Relaxed structures: AuCuSi

One point defect at a time was put into AuCuSi: Au vacancy; O interstitial. The perfect cell has 24 atoms. Its lattice was held, and the atoms relaxed.

AuCuSi (F-43m), relaxed in PBEsol:
{"group": "F-43m", "cell": {"a": 5.715}, "sites": [["Au", "4b", 0, 0, 0.5], ["Cu", "4a", 0, 0, 0], ["Si", "4d", 0.25, 0.25, 0.75]]}

AuCuSi (F-43m), relaxed in r2SCAN+D3(BJ):
{"group": "F-43m", "cell": {"a": 5.708}, "sites": [["Au", "4b", 0, 0, 0.5], ["Cu", "4a", 0, 0, 0], ["Si", "4d", 0.25, 0.25, 0.75]]}

A neutral Au vacancy in AuCuSi (F-43m), 24-atom cell, relaxed in r2SCAN (doubtful: the cell's symmetry or starting geometry may have kept it from a lower structure):
{"group": "F-43m", "cell": {"a": 11.485}, "sites": [["Au", "4c", 0.25, 0.25, 0.25], ["Au", "24f", 0, 0, 0.2627], ["Cu", "4a", 0, 0, 0], ["Cu", "4b", 0, 0, 0.5], ["Cu", "24g", 0.0043, 0.25, 0.25], ["Si", "16e", 0.1224, 0.1224, 0.1224], ["Si", "16e", 0.158, 0.158, 0.658]]}

A neutral Au vacancy in AuCuSi (F-43m), 24-atom cell, relaxed in PBEsol (doubtful: the cell's symmetry or starting geometry may have kept it from a lower structure):
{"group": "F-43m", "cell": {"a": 11.429}, "sites": [["Au", "4c", 0.25, 0.25, 0.25], ["Au", "24f", 0, 0, 0.2642], ["Cu", "4a", 0, 0, 0], ["Cu", "4b", 0, 0, 0.5], ["Cu", "24g", 0.0055, 0.25, 0.25], ["Si", "16e", 0.1217, 0.1217, 0.1217], ["Si", "16e", 0.1578, 0.1578, 0.6578]]}

A neutral Au vacancy in AuCuSi (F-43m), 24-atom cell, relaxed in r2SCAN+D3(BJ) (doubtful: the cell's symmetry or starting geometry may have kept it from a lower structure):
{"group": "F-43m", "cell": {"a": 11.416}, "sites": [["Au", "4c", 0.25, 0.25, 0.25], ["Au", "24f", 0, 0, 0.2636], ["Cu", "4a", 0, 0, 0], ["Cu", "4b", 0, 0, 0.5], ["Cu", "24g", 0.0051, 0.25, 0.25], ["Si", "16e", 0.1221, 0.1221, 0.1221], ["Si", "16e", 0.1616, 0.1616, 0.6616]]}

A neutral O interstitial in AuCuSi (F-43m), 24-atom cell, relaxed in r2SCAN:
25
Lattice="0 5.7426 5.7426 5.7426 0 5.7426 5.7426 5.7426 0" pbc="T T T"
Cu 2.943 5.42 2.8
Au 2.785 2.688 2.958
Cu 8.484 5.72 3.001
Au 5.661 5.59 3.076
Cu 5.788 8.594 3.12
Si 4.189 4.093 4.421
Si 7.068 7.08 4.417
Au 6.391 3.353 5.094
Cu 0.353 5.439 5.39
Au 2.896 5.762 5.675
Cu 8.365 8.594 5.697
Au 8.409 5.59 5.825
Au 5.65 8.563 5.835
Cu 5.603 5.726 5.882
Cu 3.008 8.543 5.869
O 5.357 1.33 6.128
Si 7.114 10.086 7.206
Si 7.064 4.093 7.296
Si 9.977 6.948 7.25
Si 4.224 7.064 7.261
Au 9.004 8.885 8.223
Cu 5.616 8.543 8.478
Au 5.811 5.762 8.589
Si 7.523 7.243 9.704
Si 10.021 10.086 10.114

A neutral O interstitial in AuCuSi (F-43m), 24-atom cell, relaxed in PBEsol:
25
Lattice="0 5.7145 5.7145 5.7145 0 5.7145 5.7145 5.7145 0" pbc="T T T"
Cu 2.922 5.372 2.793
Au 2.759 2.662 2.955
Cu 8.426 5.688 3.003
Au 5.606 5.558 3.058
Cu 5.739 8.503 3.102
Si 4.163 4.039 4.429
Si 7.019 7.024 4.41
Au 6.417 3.386 5.012
Cu 0.344 5.444 5.371
Au 2.881 5.741 5.626
Cu 8.327 8.503 5.69
Au 8.371 5.558 5.823
Au 5.625 8.523 5.804
Cu 5.568 5.693 5.861
Cu 3.007 8.512 5.867
O 5.361 1.378 6.069
Si 9.943 6.926 7.2
Si 4.193 7.009 7.236
Si 7.072 10.049 7.165
Si 7 4.039 7.266
Au 8.97 8.869 8.174
Cu 5.562 8.512 8.422
Au 5.803 5.741 8.548
Si 7.521 7.23 9.622
Si 9.978 10.049 10.072

A neutral O interstitial in AuCuSi (F-43m), 24-atom cell, relaxed in r2SCAN+D3(BJ):
25
Lattice="0 5.7081 5.7081 5.7081 0 5.7081 5.7081 5.7081 0" pbc="T T T"
Cu 2.919 5.385 2.789
Au 2.765 2.671 2.943
Cu 8.435 5.687 2.982
Au 5.618 5.556 3.051
Cu 5.743 8.514 3.09
Si 4.159 4.062 4.405
Si 7.024 7.028 4.392
Au 6.363 3.346 5.053
Cu 0.345 5.414 5.363
Au 2.875 5.732 5.639
Cu 8.326 8.514 5.673
Au 8.365 5.556 5.799
Cu 5.568 5.692 5.848
Cu 2.993 8.496 5.838
Au 5.62 8.509 5.796
O 5.336 1.346 6.081
Si 9.923 6.912 7.202
Si 4.197 7.02 7.219
Si 7.07 10.027 7.16
Si 7.011 4.062 7.258
Au 8.948 8.837 8.177
Cu 5.578 8.496 8.423
Au 5.777 5.732 8.541
Si 7.488 7.208 9.636
Si 9.965 10.027 10.054
